Orthorhombic Na2BaV2O7 from first principles

The starting structure is that of Li2SrTa2O7 (Cmcm), with Ta replaced by V, Sr replaced by Ba, and Li replaced by Na.

Method
VASP relaxed the atoms and the lattice in PBE+U, with PBE PAW potentials (O, Na_pv, V_pv, Ba_sv_GW), a 520 eV cutoff, Gaussian smearing of 0.05 eV, U = 3.25 eV on V d and 4×4×4 k-points along the computed cell's own vectors. r2SCAN was run once at that geometry, with no U, from the same starting spins. The spins are collinear and spin–orbit coupling is left out, so no moment has an orbital part. An atom's moment is the part within a sphere round it, so the atoms' moments needn't add up to the cell's.

Computing times, on virtual CPUs of a shared Intel Xeon server
Method | k-points | Work | Runs | Total CPU time
PBE+U (VASP) | 4×4×4 | 1 cell of 24 atoms, relaxed | 4 | 3.4 h
r2SCAN (VASP) | 4×4×4 | 1 cell of 24 atoms, fixed geometry | 1 | 2.1 h
A total includes any relaxation, mostly from another method's geometry, and further runs for band edges, spin states, other properties or references, whose cells and meshes can differ.

A machine-learned potential finds that the relaxed structure, once disturbed, distorts and gains about 182 meV per atom or more. The PBE+U formation energy is against the pure elements, each relaxed by the same method but with no U on V. It includes the fitted corrections of Wang et al. (2021) that the Materials Project uses: −0.687 eV for each O and −1.700 eV for each V. In a test on known compounds, such values lay typically 0.05 eV per atom from measured enthalpies, and over 0.18 in one case of ten. It doesn't show whether the crystal is stable against other compounds.

Structure
The crystal is orthorhombic, Cmcm (No. 63), with a = 19.339 Å, b = 5.538 Å, c = 5.555 Å. These and the sites are of the conventional cell, and the computed one has 24 atoms.

Element | Site | Position | Spin moment in PBE+U (μB) | Spin moment in r2SCAN (μB)
O | 8e | 0.0962, 0, 0 | 0.00 | 0.00
O | 8g | 0.3026, 0.2874, 1/4 | 0.00 | 0.00
O | 8e | 0.3938, 0, 0 | 0.00 | 0.00
O | 4c | 0, 0.7409, 1/4 | 0.00 | 0.00
Na | 8e | 0.2680, 0, 0 | 0.00 | 0.00
V | 8g | 0.3931, 0.2589, 1/4 | 0.00 | 0.00
Ba | 4c | 0, 0.2572, 1/4 | 0.00 | 0.00

Results
Property | Method and value
Net spin moment of the 24-atom cell | PBE+U gives 0.00 μB, r2SCAN gives 0.00 μB
Formation energy | PBE+U gives −2.382 eV/atom
Volume | PBE+U gives 12.40 Å³ per atom

In PBE+U the state given has no atom with a moment of 0.1 μB or more, and a gap at the computed k-points. Its spins started with sizes of 3 μB on V. The crystal was first relaxed from a start with parallel spins, and two other patterns of signs were then tried at that geometry. Both ended with much the same moments as the first. An order that wasn't tried may lie lower. The relaxation kept the symmetry of the atoms and their starting spins. Any distortions of under 0.02 Å were then averaged out.